Cubic SrPbTa2O6 from first principles

SrPbTa2O6 was modelled from SrPbRu2O6 (Pmn21; itself made from SrRuO3 by substitution) by replacing Ru by Ta.

We optimised the atoms and lattice with plane-wave PBE, keeping the symmetry. For comparison we relaxed it with the machine-learned potential SevenNet-l3i5 and r2SCAN.

Computing times, on virtual CPUs of a shared Intel Xeon (Granite Rapids) server
Method | k-points | One run
PBE | 4×5×5 | 31 s on 1 CPU
r2SCAN | 4×5×5 | 69 s on 1 CPU
HSE06 | 2×3×3 | 6.1 min on 1 CPU
SevenNet-l3i5 | n/a | 1.9 s on 1 CPU
One run is the wall time to compute the 20-atom cell from scratch, at fixed geometry with those k-points, plus any analysis of its bands, orbitals and charges, which differs between methods.

The density of states is a broadened average over interpolated bands, and can be 20% or more from the value at the Fermi level itself.

The crystal is cubic (Fm-3m). Its 20-atom cell in extended XYZ format, in Å:
20
Lattice="8.1465 0 0 0 5.7605 0 0 0 5.7605" pbc="T T T"
O 6.11 2.88 4.32
O 2.037 0 4.32
O 2.037 0 1.44
O 6.11 2.88 1.44
O 6.11 0 1.44
O 2.037 2.88 1.44
O 2.037 2.88 4.32
O 6.11 0 4.32
O 0 4.32 2.88
O 0 1.44 0
O 4.073 4.32 2.88
O 4.073 1.44 0
Sr 0 1.44 2.88
Sr 4.073 4.32 0
Ta 6.11 1.44 0
Ta 2.037 4.32 2.88
Ta 2.037 1.44 0
Ta 6.11 4.32 2.88
Pb 0 4.32 0
Pb 4.073 1.44 2.88

Formation energy (eV/atom): PBE gives −2.434, SevenNet-l3i5 gives −2.467, r2SCAN gives −2.670
Volume per atom (Å³): PBE gives 13.52, SevenNet-l3i5 gives 13.60, r2SCAN gives 13.22
Bulk modulus (GPa): SevenNet-l3i5 gives 181
Density of states within 0.4 eV of E_F (states/eV per atom): PBE gives 0.33, r2SCAN gives 0.31

It has no band gap in PBE, and the states at the Fermi level are mainly Ta d.

At 0 K, SevenNet-l3i5 finds no imaginary vibration in a supercell of 80 atoms.